Relaxed structures: InScO3

Films of InScO3 with (100) faces were cut to different thicknesses. Each has the bulk's composition, and bare surfaces. Indices refer to the conventional cell of the ordered crystal (C2/m). The in-plane lattice was held at the bulk's, and all atoms relaxed.

The (100) surface of InScO3 (C2/m), 5.7 Å film, relaxed in PBEsol (VASP):
10
Lattice="3.2122 0 0 0 6.8259 0 0 0 17.7762" pbc="T T F"
O 1.606 2.08 6.801
O 1.606 4.858 6.801
Sc 0 3.469 7.103
In 1.606 0.056 7.418
O 0 0.057 8.701
O 0 3.469 9.076
In 1.606 3.469 10.358
Sc 0 0.056 10.673
O 1.606 1.445 10.975
O 1.606 5.493 10.975

The (100) surface of InScO3 (C2/m), 17.2 Å film, relaxed in PBEsol (VASP):
30
Lattice="3.2122 0 0 0 6.8259 0 0 0 29.2713" pbc="T T F"
O 1.606 2.08 6.838
O 1.606 4.842 6.757
Sc 0 3.486 7.132
In 1.606 0.041 7.362
O 0 6.778 8.646
O 0 3.591 9.109
In 1.606 3.52 10.417
Sc 0 0.132 10.622
O 1.606 1.399 10.751
O 1.606 5.499 11.255
O 0 3.187 12.242
O 0 0.472 12.798
Sc 1.606 1.76 12.925
In 0 5.163 13.067
O 1.606 5.031 14.373
O 1.606 2.021 14.898
In 0 1.888 16.205
Sc 1.606 5.292 16.346
O 0 6.58 16.473
O 0 3.865 17.029
O 1.606 1.552 18.017
O 1.606 5.653 18.52
Sc 0 0.094 18.65
In 1.606 3.532 18.854
O 0 3.461 20.162
O 0 0.274 20.625
In 1.606 0.185 21.909
Sc 0 3.566 22.139
O 1.606 4.972 22.433
O 1.606 2.21 22.514

The (100) surface of InScO3 (C2/m), 23.0 Å film, relaxed in PBEsol (VASP):
40
Lattice="3.2122 0 0 0 6.8259 0 0 0 35.0188" pbc="T T F"
O 1.606 2.08 6.84
O 1.606 4.842 6.758
Sc 0 3.486 7.133
In 1.606 0.041 7.363
O 0 6.778 8.646
O 0 3.593 9.11
In 1.606 3.521 10.417
Sc 0 0.133 10.622
O 1.606 1.4 10.75
O 1.606 5.5 11.256
O 0 3.189 12.242
O 0 0.473 12.797
Sc 1.606 1.761 12.924
In 0 5.165 13.067
O 1.606 5.034 14.374
O 1.606 2.019 14.896
In 0 1.878 16.202
Sc 1.606 5.3 16.346
O 0 6.574 16.478
O 0 3.862 17.024
O 1.606 1.54 17.995
O 1.606 5.653 18.541
Sc 0 0.101 18.673
In 1.606 3.524 18.817
O 0 3.383 20.123
O 0 0.367 20.644
In 1.606 0.237 21.952
Sc 0 3.641 22.095
O 1.606 4.929 22.222
O 1.606 2.213 22.777
O 0 6.727 23.762
O 0 4.002 24.269
Sc 1.606 5.269 24.397
In 0 1.881 24.601
O 1.606 1.808 25.909
O 1.606 5.45 26.372
In 0 5.36 27.656
Sc 1.606 1.916 27.886
O 0 3.321 28.179
O 0 0.56 28.261
